Relaxed structures: V2FeCo3

Biaxial strain was applied to V2FeCo3 in the (001) plane. Positive strain is tensile. Indices refer to the conventional cell of the ordered crystal (C2). The atoms and the rest of the lattice relaxed, so that the only stress is the imposed one.

V2FeCo3 (C2), +1.5% biaxial strain in the (001) plane, spin-polarized, relaxed in PBEsol (VASP):
{"group": "C2", "cell": {"a": 4.352, "b": 7.708, "c": 4.233, "beta": 108.99}, "sites": [["Co", "2a", 0, 0.3314, 0], ["Co", "2b", 0, 0.1669, 0.5], ["Co", "2b", 0, 0.8277, 0.5], ["Fe", "2a", 0, 0.6759, 0], ["V", "2a", 0, 0.0055, 0], ["V", "2b", 0, 0.4926, 0.5]]}

V2FeCo3 (C2), +3% biaxial strain in the (001) plane, spin-polarized, relaxed in PBEsol (VASP):
{"group": "C2", "cell": {"a": 4.416, "b": 7.822, "c": 4.196, "beta": 109.26}, "sites": [["Co", "2a", 0, 0.3324, 0], ["Co", "2b", 0, 0.1655, 0.5], ["Co", "2b", 0, 0.8273, 0.5], ["Fe", "2a", 0, 0.677, 0], ["V", "2a", 0, 0.0068, 0], ["V", "2b", 0, 0.491, 0.5]]}

V2FeCo3 (C2), +4.5% biaxial strain in the (001) plane, spin-polarized, relaxed in PBEsol (VASP):
{"group": "C2", "cell": {"a": 4.481, "b": 7.936, "c": 4.155, "beta": 109.46}, "sites": [["Co", "2a", 0, 0.334, 0], ["Co", "2b", 0, 0.1637, 0.5], ["Co", "2b", 0, 0.8269, 0.5], ["Fe", "2a", 0, 0.6779, 0], ["V", "2a", 0, 0.0082, 0], ["V", "2b", 0, 0.4893, 0.5]]}

V2FeCo3 (C2), +4.5% biaxial strain in the (001) plane, other dimensions held, spin-polarized, relaxed in PBEsol (VASP):
{"group": "C2", "cell": {"a": 4.48, "b": 7.936, "c": 4.291, "beta": 109.45}, "sites": [["Co", "2a", 0, 0.3326, 0], ["Co", "2b", 0, 0.1653, 0.5], ["Co", "2b", 0, 0.827, 0.5], ["Fe", "2a", 0, 0.678, 0], ["V", "2a", 0, 0.0076, 0], ["V", "2b", 0, 0.4895, 0.5]]}
